RbLiSeO4 (F-43m)

RbLiSeO4 was modelled from CsLiSeO4 (F-43m) by replacing Cs by Rb.

How was it computed?
The geometry is from HSE06 (VASP, 520 eV cutoff) under symmetry constraints. Values from r2SCAN (VASP) and the machine-learned potential MACE-MPA-0+D3(BJ) follow a separate relaxation.

Computing times, on virtual CPUs of a shared AMD EPYC server
Method | k-points | One run
HSE06 (VASP) | 5×5×5 | 6 min on 8 CPUs
r2SCAN (VASP) | 5×5×5 | 71 s on 1 CPU
MN15-L (VASP) | 5×5×5 | 11 min on 1 CPU
LAK (VASP) | 5×5×5 | 94 s on 1 CPU
DSH (VASP) | 3×3×3 | 3.6 min on 1 CPU
HSE06+BSE (VASP) | 6×6×6 | 9.6 min on 16 CPUs
MACE-MPA-0+D3(BJ) | n/a | under 1 s on 1 CPU
One run is the wall time to compute the 7-atom cell from scratch, at fixed geometry with those k-points, plus any analysis of its bands, orbitals and charges, which differs between methods. One run of DSH (VASP) leaves out the run for its permittivity. The time of a method with +BSE in its name includes its semilocal bands and screening, but not the run whose gap it borrows.

A machine-learned potential finds that this structure, once disturbed, distorts and gains at least 29 meV per atom.

Where are the atoms?
The crystal is cubic (F-43m). Its primitive cell in extended XYZ format, in Å:
7
Lattice="0 4.0453 4.0453 4.0453 0 4.0453 4.0453 4.0453 0" pbc="T T T"
Li 6.068 6.068 6.068
O 3.103 4.987 3.103
O 3.103 3.103 4.987
O 4.987 4.987 4.987
O 4.987 3.103 3.103
Se 4.045 4.045 4.045
Rb 0 0 0

What does the calculation predict?
Property | HSE06 | r2SCAN | MACE-MPA-0+D3(BJ)
Band gap (eV) | 5.95 | 4.72 | n/a
Formation energy (eV/atom) | −1.477 | −1.558 | −1.571
Volume per atom (Å³) | 18.91 | 18.73 | 19.03
Bulk modulus (GPa) | n/a | n/a | 39

In HSE06 the gap is direct; the valence edge is mainly O p; the conduction edge is mainly O s and O p. The hybrid DSH in the program VASP disagrees on the band gap, giving 9.15 eV. MN15-L typically makes a semiconductor's gap 0.5 eV too narrow. MN15-L in the program VASP disagrees on the band gap, giving 2.77 eV. Excitons were added by the Bethe-Salpeter equation (HSE06+BSE, in VASP), on PBEsol bands moved rigidly to the gap of HSE06. In tests, such excitons' binding energies lay up to 35% above those of published calculations. The ions are held still. In a polar crystal their screening weakens the real binding, at times severalfold if it is well under 1 eV. The equation's k-mesh and limited bands can put its refractive index 5% off, or 10% near the absorption edge. HSE06's gap is often 1 to 3 eV too narrow in a wide-gap crystal, and about 1 eV in a thin film, which puts the excitons too low by as much, and an index up to 15% too high. In HSE06+BSE, the lowest direct exciton's binding energy is 2.59 eV, the lowest bright exciton's energy is 4.98 eV and the mean refractive index at 589 nm is 1.59. The binding energy counts from the smallest direct gap, and that exciton is dark or weak.

What is known of its stability?
At 0 K, PBEsol in the program VASP finds it unstable, with imaginary vibration at the zone centre (down to 110i cm⁻¹).